Relaxed structures: Ti2Nb2Ge3

In Ti2Nb2Ge3, every Ti atom was replaced by V or Hf. Each began in the structure of Ti2Nb2Ge3, and the atoms and the lattice relaxed within its symmetry.

V2Nb2Ge3 (R-3m), unstable to distortion according to a learned potential, relaxed in PBEsol (VASP):
{"group": "R-3m", "cell": {"a": 4.189, "c": 22.272}, "sites": [["Ge", "3a", 0, 0, 0], ["Ge", "6c", 0, 0, 0.2486], ["Nb", "6c", 0, 0, 0.1286], ["V", "6c", 0, 0, 0.366]]}

Hf2Nb2Ge3 (R-3m), relaxed in PBEsol (VASP):
{"group": "R-3m", "cell": {"a": 3.995, "c": 28.894}, "sites": [["Ge", "3a", 0, 0, 0], ["Ge", "6c", 0, 0, 0.2342], ["Hf", "6c", 0, 0, 0.3808], ["Nb", "6c", 0, 0, 0.1374]]}

V2Nb2Ge3 (R-3m), held on the lattice of Ti2Nb2Ge3, spin-polarized, relaxed in r2SCAN (VASP):
{"group": "R-3m", "cell": {"a": 3.952, "c": 28.019}, "sites": [["Ge", "3a", 0, 0, 0], ["Ge", "6c", 0, 0, 0.2419], ["Nb", "6c", 0, 0, 0.1354], ["V", "6c", 0, 0, 0.3776]]}

V2Nb2Ge3 (R-3m), held on the lattice of Ti2Nb2Ge3, spin-polarized, relaxed in PBEsol (VASP):
{"group": "R-3m", "cell": {"a": 3.957, "c": 27.125}, "sites": [["Ge", "3a", 0, 0, 0], ["Ge", "6c", 0, 0, 0.2445], ["Nb", "6c", 0, 0, 0.1341], ["V", "6c", 0, 0, 0.3761]]}
